Relaxed structures: GeSb2S4

The amount of Cl in GeSb2S4 was varied, by putting it in place of one S atom (site 2 of 4) in cells of 28 and 7 atoms. In each cell the atoms and the lattice relaxed.

GeSb2S4 (R3m), relaxed in LDA (CP2K):
{"group": "R3m", "cell": {"a": 3.807, "c": 36.069}, "sites": [["Ge", "3a", 0, 0, 0.5675], ["S", "3a", 0, 0, 0.1374], ["S", "3a", 0, 0, 0.2878], ["S", "3a", 0, 0, 0.7122], ["S", "3a", 0, 0, 0.8683], ["Sb", "3a", 0, 0, 0.4302], ["Sb", "3a", 0, 0, 0.9968]]}

Cl substituting for S (site 2 of 4) in GeSb2S4 (R3m), 6.25% Cl, relaxed in rev-vdW-DF2 (VASP):
{"group": "R3m", "cell": {"a": 7.724, "c": 38.375}, "sites": [["Cl", "3a", 0, 0, 0.6398], ["Ge", "3a", 0, 0, 0.0692], ["Ge", "9b", 0.0023, 0.5012, 0.068], ["S", "3a", 0, 0, 0.2191], ["S", "3a", 0, 0, 0.3703], ["S", "3a", 0, 0, 0.7925], ["S", "9b", 0.1681, 0.3362, 0.9643], ["S", "9b", 0.1687, 0.3375, 0.7047], ["S", "9b", 0.1688, 0.3377, 0.1242], ["S", "9b", 0.1695, 0.339, 0.5436], ["Sb", "3a", 0, 0, 0.4963], ["Sb", "3a", 0, 0, 0.9242], ["Sb", "9b", 0.007, 0.5035, 0.9276], ["Sb", "9b", 0.1675, 0.3351, 0.8304]]}

Cl substituting for S (site 2 of 4) in GeSb2S4 (R3m), 6.25% Cl, relaxed in LDA (CP2K):
{"group": "R3m", "cell": {"a": 7.575, "c": 37.007}, "sites": [["Cl", "3a", 0, 0, 0.8569], ["Ge", "3a", 0, 0, 0.4305], ["Ge", "9b", 0.1682, 0.3364, 0.7653], ["S", "3a", 0, 0, 0.1308], ["S", "3a", 0, 0, 0.2806], ["S", "3a", 0, 0, 0.7112], ["S", "9b", 0.0012, 0.5006, 0.8653], ["S", "9b", 0.0034, 0.5017, 0.2895], ["S", "9b", 0.0037, 0.5018, 0.1292], ["S", "9b", 0.0039, 0.502, 0.7126], ["Sb", "3a", 0, 0, 0.0035], ["Sb", "3a", 0, 0, 0.5728], ["Sb", "9b", 0.0031, 0.5015, 0.0048], ["Sb", "9b", 0.1692, 0.3384, 0.9046]]}

Cl substituting for S (site 2 of 4) in GeSb2S4 (R3m), 25% Cl, relaxed in rev-vdW-DF2 (VASP):
7
Lattice="1.8523 3.2082 0 1.8523 -3.2082 0 1.8523 -1.0694 -13.9891" pbc="T T T"
S 3.705 0 -11.698
Sb 3.705 -2.139 -10.093
Cl 1.852 -1.069 -8.213
S 3.705 0 -5.335
Ge 1.852 1.069 -4.091
S 1.852 -1.069 -2.105
Sb 3.705 0 -0.433

Cl substituting for S (site 2 of 4) in GeSb2S4 (R3m), 25% Cl, relaxed in LDA (CP2K):
7
Lattice="1.8081 3.1317 0 1.8081 -3.1317 0 1.8081 -1.0439 -13.4774" pbc="T T T"
S 3.616 0 -11.373
Sb 3.616 -2.088 -9.721
Cl 1.808 -1.044 -7.799
S 3.616 0 -5.17
Ge 1.808 1.044 -3.928
S 1.808 -1.044 -2.079
Sb 3.616 0 -0.361
